Relaxed structures: CuInSn

In CuInSn at 4 GPa, every Cu atom was replaced by Co, Ag or Au. Each began in the structure of CuInSn, and the atoms and the lattice relaxed at 4 GPa within its symmetry.

CuInSn (P4mm), at 4 GPa, relaxed in r2SCAN (VASP):
{"group": "P4mm", "cell": {"a": 3.142, "c": 11.972}, "sites": [["Cu", "1b", 0.5, 0.5, 0.517], ["Cu", "1b", 0.5, 0.5, 0.8186], ["In", "1a", 0, 0, 0.9582], ["In", "1b", 0.5, 0.5, 0.1619], ["Sn", "1a", 0, 0, 0.3745], ["Sn", "1a", 0, 0, 0.6699]]}

CoInSn (P4mm), at 4 GPa, spin-polarized, relaxed in r2SCAN (VASP):
{"group": "P4mm", "cell": {"a": 3.07, "c": 11.593}, "sites": [["Co", "1b", 0.5, 0.5, 0.538], ["Co", "1b", 0.5, 0.5, 0.7965], ["In", "1a", 0, 0, 0.9404], ["In", "1b", 0.5, 0.5, 0.1603], ["Sn", "1a", 0, 0, 0.3953], ["Sn", "1a", 0, 0, 0.6695]]}

CoInSn (P4mm), at 4 GPa, spin-polarized, relaxed in PBEsol (VASP):
{"group": "P4mm", "cell": {"a": 3.057, "c": 11.326}, "sites": [["Co", "1b", 0.5, 0.5, 0.5369], ["Co", "1b", 0.5, 0.5, 0.7968], ["In", "1a", 0, 0, 0.9441], ["In", "1b", 0.5, 0.5, 0.1618], ["Sn", "1a", 0, 0, 0.3914], ["Sn", "1a", 0, 0, 0.6691]]}

AgInSn (P4mm), at 4 GPa, relaxed in r2SCAN (VASP):
{"group": "P4mm", "cell": {"a": 3.199, "c": 12.748}, "sites": [["Ag", "1b", 0.5, 0.5, 0.507], ["Ag", "1b", 0.5, 0.5, 0.8305], ["In", "1a", 0, 0, 0.9791], ["In", "1b", 0.5, 0.5, 0.1627], ["Sn", "1a", 0, 0, 0.3525], ["Sn", "1a", 0, 0, 0.6682]]}

AgInSn (P4mm), at 4 GPa, relaxed in PBEsol (VASP):
{"group": "P4mm", "cell": {"a": 3.19, "c": 12.477}, "sites": [["Ag", "1b", 0.5, 0.5, 0.5082], ["Ag", "1b", 0.5, 0.5, 0.829], ["In", "1a", 0, 0, 0.9773], ["In", "1b", 0.5, 0.5, 0.1627], ["Sn", "1a", 0, 0, 0.3542], ["Sn", "1a", 0, 0, 0.6685]]}

AuInSn (P4mm), at 4 GPa, relaxed in r2SCAN (VASP):
{"group": "P4mm", "cell": {"a": 3.304, "c": 12.029}, "sites": [["Au", "1b", 0.5, 0.5, 0.508], ["Au", "1b", 0.5, 0.5, 0.829], ["In", "1a", 0, 0, 0.9745], ["In", "1b", 0.5, 0.5, 0.1632], ["Sn", "1a", 0, 0, 0.3566], ["Sn", "1a", 0, 0, 0.6687]]}

AuInSn (P4mm), at 4 GPa, relaxed in PBEsol (VASP):
{"group": "P4mm", "cell": {"a": 3.297, "c": 11.779}, "sites": [["Au", "1b", 0.5, 0.5, 0.5085], ["Au", "1b", 0.5, 0.5, 0.8281], ["In", "1a", 0, 0, 0.9746], ["In", "1b", 0.5, 0.5, 0.1628], ["Sn", "1a", 0, 0, 0.3569], ["Sn", "1a", 0, 0, 0.6692]]}
